Relaxed structures: CoNi2Si6

One point defect at a time was put into CoNi2Si6: Si-on-Co antisite; Ni vacancy. The perfect cell has 36 atoms. Its lattice was held, and the atoms relaxed.

A neutral Si-on-Co antisite in CoNi2Si6 (P-3m1), 36-atom cell, relaxed in PBE (VASP):
{"group": "P-3m1", "cell": {"a": 7.641, "c": 9.333}, "sites": [["Co", "3e", 0, 0.5, 0], ["Ni", "2d", "1/3", "2/3", 0.6654], ["Ni", "6i", 0.1674, 0.3348, 0.3348], ["Si", "1a", 0, 0, 0], ["Si", "2c", 0, 0, 0.2594], ["Si", "2d", "1/3", "2/3", 0.4157], ["Si", "2d", "1/3", "2/3", 0.9172], ["Si", "6i", 0.0025, 0.5012, 0.7526], ["Si", "6i", 0.1677, 0.3353, 0.584], ["Si", "6i", 0.1746, 0.3492, 0.0837]]}

A neutral Ni vacancy in CoNi2Si6 (P-3m1), 36-atom cell, relaxed in PBE (VASP):
{"group": "P3m1", "cell": {"a": 7.641, "c": 9.333}, "sites": [["Co", "1c", "2/3", "1/3", 0.0069], ["Co", "3d", 0.1655, 0.331, 0.996], ["Ni", "1b", "1/3", "2/3", 0.3281], ["Ni", "3d", 0.3294, 0.1647, 0.3368], ["Ni", "3d", 0.5006, 0.0011, 0.6652], ["Si", "1a", 0, 0, 0.4296], ["Si", "1a", 0, 0, 0.915], ["Si", "1b", "1/3", "2/3", 0.0734], ["Si", "1b", "1/3", "2/3", 0.5837], ["Si", "1c", "2/3", "1/3", 0.2509], ["Si", "1c", "2/3", "1/3", 0.7567], ["Si", "3d", 0.0005, 0.5003, 0.4145], ["Si", "3d", 0.1607, 0.3214, 0.7498], ["Si", "3d", 0.166, 0.332, 0.2431], ["Si", "3d", 0.3152, 0.1576, 0.591], ["Si", "3d", 0.3318, 0.1659, 0.0797], ["Si", "3d", 0.5005, 0.001, 0.9205]]}
